Relaxed structures: Ag2O

Biaxial strain was applied to Ag2O in the (001) plane. Positive strain is tensile. The atoms and the rest of the lattice relaxed, so that the only stress is the imposed one.

Ag2O (Pn-3m), -0.8% biaxial strain in the (001) plane, relaxed in PBE (ABINIT):
{"group": "P4_2/nnm", "origin": 2, "cell": {"a": 4.778, "c": 4.89}, "sites": [["Ag", "4f", 0, 0, 0], ["O", "2b", 0.25, 0.75, 0.75]]}

Ag2O (Pn-3m), -1.6% biaxial strain in the (001) plane, relaxed in PBE (ABINIT):
{"group": "P4_2/nnm", "origin": 2, "cell": {"a": 4.739, "c": 4.961}, "sites": [["Ag", "4f", 0, 0, 0], ["O", "2b", 0.25, 0.75, 0.75]]}

Ag2O (Pn-3m), -2.4% biaxial strain in the (001) plane, relaxed in PBE (ABINIT):
{"group": "P4_2/nnm", "origin": 2, "cell": {"a": 4.701, "c": 5.033}, "sites": [["Ag", "4f", 0, 0, 0], ["O", "2b", 0.25, 0.75, 0.75]]}

Ag2O (Pn-3m), -2.4% biaxial strain in the (001) plane, other dimensions held, relaxed in PBE (ABINIT):
{"group": "P4_2/nnm", "origin": 2, "cell": {"a": 4.701, "c": 4.817}, "sites": [["Ag", "4f", 0, 0, 0], ["O", "2b", 0.25, 0.75, 0.75]]}
